Relaxed structures: ZrHfO4

Films of ZrHfO4 with (100) faces were cut to different thicknesses. Each has the bulk's composition, and bare surfaces. The in-plane lattice was held at the bulk's, and all atoms relaxed.

The (100) surface of ZrHfO4 (I-4m2), 8.1 Å film, relaxed in PBE (VASP):
24
Lattice="10.6809 0 0 0 4.0175 0 0 0 19.0381" pbc="T T F"
O 4.883 0 6.394
O 3.162 2.009 6.374
O 0.705 0 6.479
O 7.28 2.009 6.465
Zr 2.638 0 6.698
Hf 5.342 2.009 6.702
Zr 8.023 2.009 8.31
Hf 0.003 0 8.353
O 8.564 0 8.362
O 10.187 2.009 8.377
O 2.213 0 8.622
O 5.745 2.009 8.601
O 0.405 0 10.437
O 7.554 2.009 10.416
Zr 2.683 0 10.728
O 4.846 0 10.661
O 3.223 2.009 10.676
Hf 5.343 2.009 10.685
Hf 0.002 0 12.336
Zr 7.978 2.009 12.34
O 1.94 0 12.573
O 6.046 2.009 12.559
O 10.223 2.009 12.644
O 8.502 0 12.664
